Relaxed structures: ScInN2

In ScInN2, one N atom in 24 (site 1 of 8) was replaced by Si, Ge or Sb. All runs used one cell of 48 atoms, in which the atoms and the lattice relaxed.

ScInN2 (R3m), relaxed in r2SCAN+D3(BJ):
{"group": "R3m", "cell": {"a": 3.234, "c": 62.851}, "sites": [["In", "3a", 0, 0, 0.1235], ["In", "3a", 0, 0, 0.4998], ["In", "3a", 0, 0, 0.6257], ["In", "3a", 0, 0, 0.8761], ["N", "3a", 0, 0, 0.0617], ["N", "3a", 0, 0, 0.188], ["N", "3a", 0, 0, 0.314], ["N", "3a", 0, 0, 0.4353], ["N", "3a", 0, 0, 0.5644], ["N", "3a", 0, 0, 0.6875], ["N", "3a", 0, 0, 0.8117], ["N", "3a", 0, 0, 0.9374], ["Sc", "3a", 0, 0, 0.0004], ["Sc", "3a", 0, 0, 0.2509], ["Sc", "3a", 0, 0, 0.3746], ["Sc", "3a", 0, 0, 0.7489]]}

Si substituting for N (site 1 of 8) in ScInN2 (R3m), 1 in 24, spin-polarized, relaxed in r2SCAN:
48
Lattice="0 -5.6791 0.0011 -4.917 2.8395 -0.0005 0 1.8971 -21.2137" pbc="T T T"
Si -1.639 -2.836 -19.861
N -3.282 0.004 -19.891
N -4.913 2.843 -19.892
Sc -3.428 -1.804 -18.468
Sc -1.639 0.775 -18.468
Sc -4.767 1.036 -18.469
N -4.907 -0.952 -17.166
N -1.639 -0.934 -17.167
N -3.288 1.888 -17.166
Sc -1.639 -2.839 -15.945
Sc -3.278 0.001 -15.869
Sc 0 0.001 -15.869
N -3.274 -1.894 -14.649
N -0.004 -1.894 -14.649
N -1.639 0.951 -14.649
In -0.005 -3.782 -13.297
In -1.639 -0.951 -13.298
In -3.273 1.897 -13.298
N -1.639 -2.838 -11.941
N -3.278 0.001 -11.946
N 0 0.001 -11.946
In -3.279 -1.891 -10.601
In -4.916 0.949 -10.602
In -1.639 0.947 -10.601
N 0 -3.784 -9.246
N -1.639 -0.945 -9.246
N -3.278 1.895 -9.247
In -1.639 -2.836 -7.904
In -3.279 0.002 -7.904
In -4.916 2.841 -7.905
N -3.278 -1.891 -6.54
N 0 -1.891 -6.54
N -1.639 0.949 -6.542
Sc -0.005 -3.786 -5.304
Sc -1.639 -0.938 -5.304
Sc -3.273 1.893 -5.305
N -1.639 -2.84 -4.059
N -3.275 0.004 -4.06
N -0.003 0.004 -4.06
In -3.278 -1.89 -2.73
In 0 -1.89 -2.73
In -1.639 0.949 -2.647
N -0.003 -3.784 -1.345
N -1.639 -0.939 -1.344
N -3.275 1.895 -1.346
Sc -1.639 -2.679 -0.093
Sc -3.417 -0.081 -0.092
Sc -4.778 2.758 -0.093

Si substituting for N (site 1 of 8) in ScInN2 (R3m), 1 in 24, spin-polarized, relaxed in PBEsol (doubtful):
48
Lattice="0 -5.6569 0 -4.8991 2.8285 0 0 1.8858 -21.0651" pbc="T T T"
N -3.266 0 -19.756
N 0 0 -19.756
Si -1.633 -2.828 -19.713
Sc -3.422 -1.796 -18.35
Sc -1.633 0.763 -18.349
Sc -4.743 1.033 -18.35
N -4.892 -0.947 -17.062
N -1.633 -0.935 -17.062
N -3.273 1.882 -17.062
Sc -1.633 -2.829 -15.856
Sc -3.266 0 -15.781
Sc 0 0 -15.781
N -3.263 -1.888 -14.578
N -0.003 -1.888 -14.578
N -1.633 0.947 -14.578
In -0.004 -3.769 -13.228
In -1.633 -0.948 -13.228
In -3.262 1.888 -13.228
N -1.633 -2.828 -11.869
N -3.266 0 -11.874
N 0 0 -11.874
In -3.267 -1.885 -10.532
In -4.898 0.943 -10.532
In -1.633 0.942 -10.532
N 0 -3.772 -9.174
N -1.633 -0.943 -9.174
N -3.266 1.885 -9.174
In -1.633 -2.827 -7.835
In -3.267 -0.001 -7.835
In -4.898 2.828 -7.835
N -3.266 -1.886 -6.466
N 0 -1.886 -6.466
N -1.633 0.943 -6.468
Sc -0.005 -3.774 -5.254
Sc -1.633 -0.937 -5.254
Sc -3.261 1.883 -5.254
N -1.633 -2.831 -4.029
N -3.263 0.002 -4.029
N -0.003 0.002 -4.029
In -3.266 -1.886 -2.697
In 0 -1.886 -2.697
In -1.633 0.943 -2.616
N -0.01 -3.777 -1.309
N -1.633 -0.931 -1.309
N -3.256 1.88 -1.309
Sc -1.633 -2.663 -0.081
Sc -3.41 -0.083 -0.081
Sc -4.755 2.745 -0.081

Ge substituting for N (site 1 of 8) in ScInN2 (R3m), 1 in 24, relaxed in r2SCAN:
48
Lattice="0 -5.6828 0.0001 -4.9215 2.8414 0 0 1.8945 -21.2053" pbc="T T T"
Ge -1.64 -2.841 -19.851
N -3.281 0 -19.884
N 0 0 -19.884
Sc -3.437 -1.804 -18.463
Sc -1.64 0.767 -18.463
Sc -4.765 1.038 -18.463
N -4.912 -0.953 -17.159
N -1.64 -0.936 -17.159
N -3.291 1.889 -17.159
Sc -1.64 -2.841 -15.941
Sc -3.281 0 -15.863
Sc 0 0 -15.863
N -3.278 -1.896 -14.643
N -0.003 -1.896 -14.643
N -1.64 0.951 -14.643
In -0.005 -3.786 -13.293
In -1.64 -0.952 -13.294
In -3.276 1.897 -13.294
N -1.64 -2.841 -11.936
N -3.281 0 -11.941
N 0 0 -11.941
In -3.282 -1.894 -10.598
In -4.921 0.948 -10.598
In -1.64 0.946 -10.597
N 0 -3.788 -9.243
N -1.64 -0.947 -9.243
N -3.281 1.894 -9.243
In -1.64 -2.84 -7.902
In -3.282 0 -7.902
In -4.92 2.841 -7.902
N -3.281 -1.894 -6.538
N 0 -1.894 -6.538
N -1.64 0.947 -6.539
Sc -0.005 -3.791 -5.303
Sc -1.64 -0.941 -5.303
Sc -3.276 1.892 -5.303
N -1.64 -2.844 -4.059
N -3.278 0.002 -4.059
N -0.003 0.002 -4.059
In -3.281 -1.894 -2.73
In 0 -1.894 -2.73
In -1.64 0.947 -2.645
N -0.004 -3.791 -1.345
N -1.64 -0.942 -1.344
N -3.277 1.892 -1.345
Sc -1.64 -2.675 -0.092
Sc -3.425 -0.084 -0.092
Sc -4.777 2.758 -0.092

Ge substituting for N (site 1 of 8) in ScInN2 (R3m), 1 in 24, relaxed in PBEsol:
48
Lattice="0 -5.6601 0.0001 -4.9018 2.83 0 0 1.887 -21.072" pbc="T T T"
N -3.268 0 -19.763
N 0 0 -19.763
Ge -1.634 -2.83 -19.722
Sc -3.429 -1.794 -18.351
Sc -1.634 0.758 -18.351
Sc -4.741 1.037 -18.351
N -4.895 -0.947 -17.063
N -1.634 -0.936 -17.063
N -3.275 1.883 -17.063
Sc -1.634 -2.83 -15.859
Sc -3.268 0 -15.782
Sc 0 0 -15.782
N -3.264 -1.889 -14.579
N -0.003 -1.889 -14.579
N -1.634 0.947 -14.58
In -0.005 -3.771 -13.23
In -1.634 -0.948 -13.23
In -3.263 1.889 -13.23
N -1.634 -2.83 -11.871
N -3.268 0 -11.876
N 0 0 -11.876
In -3.269 -1.886 -10.534
In -4.901 0.944 -10.534
In -1.634 0.943 -10.534
N 0 -3.774 -9.177
N -1.634 -0.943 -9.177
N -3.268 1.886 -9.177
In -1.634 -2.829 -7.838
In -3.269 -0.001 -7.838
In -4.901 2.83 -7.838
N -3.268 -1.887 -6.47
N 0 -1.887 -6.47
N -1.634 0.944 -6.471
Sc -0.005 -3.776 -5.258
Sc -1.634 -0.937 -5.258
Sc -3.263 1.884 -5.258
N -1.634 -2.833 -4.033
N -3.265 0.002 -4.033
N -0.003 0.002 -4.033
In -3.268 -1.886 -2.703
In 0 -1.886 -2.703
In -1.634 0.944 -2.619
N -0.01 -3.779 -1.314
N -1.634 -0.931 -1.313
N -3.258 1.881 -1.314
Sc -1.634 -2.657 -0.085
Sc -3.418 -0.087 -0.085
Sc -4.752 2.743 -0.085

Ge substituting for N (site 1 of 8) in ScInN2 (R3m), 1 in 24, relaxed in r2SCAN+D3(BJ):
48
Lattice="0 -5.6609 0.0001 -4.9027 2.8304 -0.0001 0 1.8874 -21.1234" pbc="T T T"
Ge -1.634 -2.83 -19.775
N -3.268 0 -19.807
N 0 0 -19.807
Sc -3.422 -1.798 -18.39
Sc -1.634 0.766 -18.39
Sc -4.749 1.033 -18.39
N -4.893 -0.949 -17.091
N -1.634 -0.932 -17.091
N -3.278 1.882 -17.091
Sc -1.634 -2.83 -15.876
Sc -3.268 0 -15.801
Sc 0 0 -15.801
N -3.265 -1.889 -14.585
N -0.003 -1.889 -14.585
N -1.634 0.947 -14.585
In -0.004 -3.771 -13.243
In -1.634 -0.948 -13.243
In -3.264 1.89 -13.243
N -1.634 -2.83 -11.892
N -3.268 0 -11.897
N 0 0 -11.897
In -3.269 -1.886 -10.556
In -4.902 0.944 -10.556
In -1.634 0.943 -10.555
N 0 -3.774 -9.205
N -1.634 -0.943 -9.205
N -3.268 1.887 -9.205
In -1.634 -2.829 -7.87
In -3.27 -0.001 -7.869
In -4.902 2.83 -7.869
N -3.268 -1.887 -6.514
N 0 -1.887 -6.514
N -1.634 0.944 -6.516
Sc -0.005 -3.777 -5.284
Sc -1.634 -0.937 -5.284
Sc -3.263 1.884 -5.284
N -1.634 -2.834 -4.046
N -3.266 0.002 -4.046
N -0.003 0.002 -4.046
In -3.268 -1.887 -2.72
In 0 -1.887 -2.72
In -1.634 0.944 -2.638
N -0.004 -3.776 -1.338
N -1.634 -0.938 -1.338
N -3.264 1.885 -1.338
Sc -1.634 -2.666 -0.093
Sc -3.411 -0.082 -0.093
Sc -4.761 2.748 -0.093

Sb substituting for N (site 1 of 8) in ScInN2 (R3m), 1 in 24, relaxed in r2SCAN:
48
Lattice="0 -5.7135 0 -4.9479 2.8567 0 0 1.9047 -21.2869" pbc="T T T"
N -3.299 0 -19.962
N 0 0 -19.962
Sb -1.649 -2.856 -19.938
Sc -3.513 -1.781 -18.489
Sc -1.649 0.704 -18.49
Sc -4.733 1.076 -18.489
N -4.936 -0.959 -17.171
N -1.649 -0.939 -17.171
N -3.31 1.898 -17.171
Sc -1.649 -2.857 -15.966
Sc -3.299 0 -15.873
Sc 0 0 -15.873
N -3.295 -1.906 -14.666
N -0.003 -1.906 -14.666
N -1.649 0.956 -14.666
In -0.006 -3.805 -13.315
In -1.649 -0.959 -13.316
In -3.292 1.908 -13.316
N -1.649 -2.857 -11.967
N -3.298 0 -11.972
N 0 0 -11.972
In -3.299 -1.904 -10.628
In -4.947 0.953 -10.628
In -1.649 0.952 -10.628
N 0 -3.809 -9.279
N -1.649 -0.951 -9.279
N -3.299 1.904 -9.279
In -1.649 -2.855 -7.94
In -3.3 -0.001 -7.939
In -4.946 2.856 -7.939
N -3.299 -1.904 -6.581
N 0 -1.904 -6.581
N -1.649 0.952 -6.583
Sc -0.008 -3.813 -5.348
Sc -1.649 -0.943 -5.348
Sc -3.291 1.9 -5.348
N -1.649 -2.861 -4.109
N -3.295 0.002 -4.109
N -0.004 0.002 -4.109
In -3.299 -1.904 -2.794
In 0 -1.904 -2.794
In -1.649 0.952 -2.674
N -0.002 -3.81 -1.405
N -1.649 -0.95 -1.405
N -3.296 1.904 -1.405
Sc -1.649 -2.615 -0.136
Sc -3.508 -0.122 -0.135
Sc -4.738 2.735 -0.135

Sb substituting for N (site 1 of 8) in ScInN2 (R3m), 1 in 24, relaxed in PBEsol:
48
Lattice="0 -5.6894 0 -4.9269 2.8447 0 0 1.8966 -21.1546" pbc="T T T"
Sb -1.642 -2.844 -19.818
N -3.285 0 -19.84
N 0 0 -19.84
Sc -3.499 -1.772 -18.376
Sc -1.642 0.701 -18.377
Sc -4.713 1.072 -18.376
N -4.92 -0.952 -17.075
N -1.642 -0.94 -17.075
N -3.292 1.893 -17.075
Sc -1.642 -2.845 -15.879
Sc -3.285 0 -15.792
Sc 0 0 -15.792
N -3.281 -1.898 -14.603
N -0.004 -1.898 -14.603
N -1.642 0.953 -14.603
In -0.006 -3.789 -13.252
In -1.642 -0.955 -13.252
In -3.279 1.9 -13.252
N -1.642 -2.844 -11.901
N -3.285 0 -11.908
N 0 0 -11.908
In -3.286 -1.896 -10.564
In -4.926 0.949 -10.564
In -1.642 0.947 -10.564
N 0 -3.793 -9.214
N -1.642 -0.948 -9.214
N -3.284 1.896 -9.214
In -1.642 -2.843 -7.876
In -3.286 -0.001 -7.875
In -4.925 2.844 -7.875
N -3.285 -1.896 -6.514
N 0 -1.896 -6.514
N -1.642 0.948 -6.517
Sc -0.008 -3.797 -5.304
Sc -1.642 -0.939 -5.304
Sc -3.277 1.892 -5.304
N -1.642 -2.85 -4.085
N -3.28 0.003 -4.085
N -0.004 0.003 -4.085
In -3.285 -1.896 -2.769
In 0 -1.896 -2.769
In -1.642 0.948 -2.649
N -0.009 -3.798 -1.377
N -1.642 -0.938 -1.376
N -3.276 1.891 -1.377
Sc -1.642 -2.599 -0.131
Sc -3.498 -0.124 -0.13
Sc -4.714 2.72 -0.13

Sb substituting for N (site 1 of 8) in ScInN2 (R3m), 1 in 24, relaxed in r2SCAN+D3(BJ):
48
Lattice="0 -5.6909 0 -4.9284 2.8455 0 0 1.897 -21.2026" pbc="T T T"
Sb -1.643 -2.845 -19.86
N -3.286 0 -19.884
N 0 0 -19.884
Sc -3.5 -1.774 -18.416
Sc -1.643 0.701 -18.417
Sc -4.714 1.072 -18.416
N -4.92 -0.953 -17.105
N -1.643 -0.938 -17.105
N -3.294 1.892 -17.106
Sc -1.643 -2.845 -15.903
Sc -3.286 0 -15.813
Sc 0 0 -15.813
N -3.282 -1.899 -14.609
N -0.004 -1.899 -14.609
N -1.643 0.953 -14.609
In -0.005 -3.791 -13.265
In -1.643 -0.955 -13.265
In -3.28 1.9 -13.265
N -1.643 -2.845 -11.92
N -3.285 0 -11.924
N 0 0 -11.924
In -3.286 -1.897 -10.588
In -4.928 0.949 -10.588
In -1.643 0.948 -10.587
N 0 -3.794 -9.242
N -1.643 -0.948 -9.242
N -3.286 1.897 -9.242
In -1.643 -2.844 -7.908
In -3.287 -0.001 -7.907
In -4.927 2.845 -7.907
N -3.286 -1.897 -6.553
N 0 -1.897 -6.553
N -1.643 0.949 -6.555
Sc -0.008 -3.798 -5.325
Sc -1.643 -0.939 -5.325
Sc -3.278 1.893 -5.325
N -1.643 -2.85 -4.09
N -3.282 0.002 -4.09
N -0.004 0.002 -4.09
In -3.286 -1.897 -2.781
In 0 -1.897 -2.781
In -1.643 0.948 -2.666
N -0.004 -3.796 -1.399
N -1.643 -0.944 -1.399
N -3.282 1.895 -1.399
Sc -1.643 -2.608 -0.136
Sc -3.492 -0.12 -0.135
Sc -4.722 2.726 -0.135
